Relaxed structures: ScGa2AlO6

Biaxial strain was applied to ScGa2AlO6 in the (0001) plane. Positive strain is tensile. The atoms and the rest of the lattice relaxed, so that the only stress is the imposed one.

ScGa2AlO6 (R3), -3% biaxial strain in the (0001) plane, relaxed in PBE (VASP):
{"group": "R3", "cell": {"a": 4.92, "c": 14.022}, "sites": [["Al", "3a", 0, 0, 0.6528], ["Ga", "3a", 0, 0, 0.1441], ["Ga", "3a", 0, 0, 0.3512], ["O", "9b", 0.0066, 0.7003, 0.7453], ["O", "9b", 0.0127, 0.3807, 0.9184], ["Sc", "3a", 0, 0, 0.8606]]}

ScGa2AlO6 (R3), -1.5% biaxial strain in the (0001) plane, relaxed in PBE (VASP):
{"group": "R3", "cell": {"a": 4.996, "c": 13.865}, "sites": [["Al", "3a", 0, 0, 0.3483], ["Ga", "3a", 0, 0, 0.6478], ["Ga", "3a", 0, 0, 0.8566], ["O", "9b", 0.0346, 0.6736, 0.9213], ["O", "9b", 0.048, 0.3468, 0.4151], ["Sc", "3a", 0, 0, 0.1382]]}

ScGa2AlO6 (R3), +1.5% biaxial strain in the (0001) plane, relaxed in PBE (VASP):
{"group": "R3", "cell": {"a": 5.148, "c": 13.569}, "sites": [["Al", "3a", 0, 0, 0.3505], ["Ga", "3a", 0, 0, 0.6463], ["Ga", "3a", 0, 0, 0.8578], ["O", "9b", 0.0361, 0.6741, 0.921], ["O", "9b", 0.0484, 0.3483, 0.4154], ["Sc", "3a", 0, 0, 0.1362]]}

ScGa2AlO6 (R3), +3% biaxial strain in the (0001) plane, relaxed in PBE (VASP):
{"group": "R3", "cell": {"a": 5.224, "c": 13.431}, "sites": [["Al", "3a", 0, 0, 0.6484], ["Ga", "3a", 0, 0, 0.1418], ["Ga", "3a", 0, 0, 0.3543], ["O", "9b", 0.0078, 0.7035, 0.7457], ["O", "9b", 0.0155, 0.3817, 0.9179], ["Sc", "3a", 0, 0, 0.8647]]}

ScGa2AlO6 (R3), +3% biaxial strain in the (0001) plane, other dimensions held, relaxed in PBE (VASP):
{"group": "R3", "cell": {"a": 5.224, "c": 13.716}, "sites": [["Al", "3a", 0, 0, 0.649], ["Ga", "3a", 0, 0, 0.1411], ["Ga", "3a", 0, 0, 0.3525], ["O", "9b", 0.0071, 0.7028, 0.746], ["O", "9b", 0.0153, 0.3802, 0.9187], ["Sc", "3a", 0, 0, 0.8631]]}
